Relaxed structures: TaIrTe4

Sheets with different numbers of (001) layers were taken from layered TaIrTe4, stacked as in the bulk. Indices refer to the conventional cell of the ordered crystal (Pmn21). Each sheet stands free in vacuum, and its atoms and in-plane lattice relaxed.

TaIrTe4 (Pmn21), relaxed in r2SCAN+D3(BJ) (VASP):
{"group": "Pmn2_1", "cell": {"a": 3.785, "b": 12.542, "c": 13.444}, "sites": [["Ir", "2a", 0, 0.5358, 0.9992], ["Ir", "2a", 0, 0.7524, 0.4926], ["Ta", "2a", 0, 0.0546, 0.0046], ["Ta", "2a", 0, 0.2674, 0.4909], ["Te", "2a", 0, 0.0641, 0.3907], ["Te", "2a", 0, 0.1939, 0.8567], ["Te", "2a", 0, 0.3477, 0.0943], ["Te", "2a", 0, 0.4112, 0.6353], ["Te", "2a", 0, 0.5638, 0.3968], ["Te", "2a", 0, 0.678, 0.8499], ["Te", "2a", 0, 0.8508, 0.1067], ["Te", "2a", 0, 0.8917, 0.6455]]}

A sheet of TaIrTe4 (Pmn21), 1 layer, relaxed in r2SCAN+D3(BJ) (VASP):
12
Lattice="12.5326 0 0 0 3.7778 0 0 0 17.0214" pbc="T T F"
Te 11.224 1.889 6.526
Te 5.163 1.889 6.673
Te 1.917 0 7.046
Te 8.195 0 7.182
Ta 11.912 0 8.421
Ir 5.845 0 8.496
Ta 3.386 1.889 8.633
Ir 9.453 1.889 8.557
Te 7.103 1.889 9.871
Te 0.848 1.889 10.008
Te 10.135 0 10.381
Te 4.073 0 10.527

A sheet of TaIrTe4 (Pmn21), 2 layers, relaxed in r2SCAN+D3(BJ) (VASP):
24
Lattice="12.5346 0 0 0 3.7784 0 0 0 23.4456" pbc="T T F"
Te 11.184 1.889 6.358
Te 5.107 1.889 6.508
Te 1.869 0 6.888
Te 8.156 0 7.013
Ir 5.805 0 8.323
Ta 11.851 0 8.26
Ir 9.418 1.889 8.391
Ta 3.339 1.889 8.479
Te 7.064 1.889 9.693
Te 0.791 1.889 9.817
Te 10.08 0 10.225
Te 4.046 0 10.363
Te 1.374 0 13.118
Te 7.383 0 13.253
Te 10.677 1.889 13.626
Te 4.374 1.889 13.811
Ta 0.679 1.889 15.007
Ir 6.734 1.889 15.091
Ir 3.12 0 15.18
Ta 9.192 0 15.187
Te 5.483 0 16.477
Te 11.73 0 16.578
Te 2.427 1.889 16.996
Te 8.53 1.889 17.092
